Relaxed structures: Sc4InN5

One point defect at a time was put into Sc4InN5: N vacancy (site 2 of 3); N vacancy (site 3 of 3); F interstitial. The perfect cell has 30 atoms. Its lattice was held, and the atoms relaxed.

A neutral N vacancy (site 2 of 3) in Sc4InN5 (R-3m), 30-atom cell, relaxed in PBEsol:
29
Lattice="0 -5.5321 0 -4.7909 2.766 0 1.597 -0.922 -12.9324" pbc="T T T"
N -1.598 -2.765 -11.548
N -0.001 0 -11.548
Sc -1.509 -4.559 -10.262
Sc -3.194 -1.946 -10.262
Sc -0.088 -1.793 -10.262
N 0.01 -3.682 -9.079
N -1.607 -0.916 -9.079
N -3.194 1.833 -9.079
Sc -3.194 0 -7.756
Sc -1.597 -2.766 -7.703
Sc 0 0 -7.703
N -1.594 -4.608 -6.482
N -3.194 -1.848 -6.482
N -0.004 -1.842 -6.484
Sc 0.003 -3.688 -5.19
Sc -1.601 -0.92 -5.19
Sc -3.193 1.842 -5.19
N -1.594 -2.764 -3.894
N -3.197 0.002 -3.898
N 0 -0.004 -3.894
Sc -0.001 -1.843 -2.654
Sc -1.596 -4.61 -2.631
Sc -3.194 -1.845 -2.631
N -3.178 -3.68 -1.364
N 0 -3.706 -1.364
N -1.612 -0.913 -1.364
In -1.562 -2.746 -0.012
In -3.228 0.019 -0.014
In 0 -0.041 -0.012

A neutral F interstitial in Sc4InN5 (R-3m), 30-atom cell, spin-polarized, relaxed in PBEsol:
31
Lattice="0 -5.5321 0 -4.7909 2.766 0 1.597 -0.922 -12.9324" pbc="T T T"
In 0.007 -3.684 -12.817
In -1.597 -0.931 -12.817
In -3.202 1.848 -12.818
N -1.596 -2.747 -11.44
N -3.21 -0.011 -11.44
N 0.015 -0.008 -11.44
Sc -1.601 0.925 -10.254
Sc -3.194 -1.849 -10.248
Sc 0.005 -1.842 -10.248
N -0.004 -3.69 -8.97
N -1.597 -0.918 -8.97
N -3.19 1.841 -8.987
Sc -1.585 -2.76 -7.718
Sc -3.193 -0.013 -7.718
Sc -0.012 0.007 -7.717
N -3.194 -1.885 -6.476
N 0.035 -1.824 -6.476
N -1.632 0.942 -6.475
Sc -3.193 1.844 -5.296
Sc 0 -3.688 -5.122
Sc -1.597 -0.922 -5.122
N -1.324 -2.609 -3.897
N -3.193 -0.315 -3.897
N -0.274 0.158 -3.898
F -3.195 1.845 -3.33
Sc -0.024 -1.858 -2.517
Sc -3.194 -1.817 -2.517
Sc -1.574 0.909 -2.518
N 0 -3.688 -1.285
N -1.597 -0.922 -1.285
N -3.194 1.844 -1.044
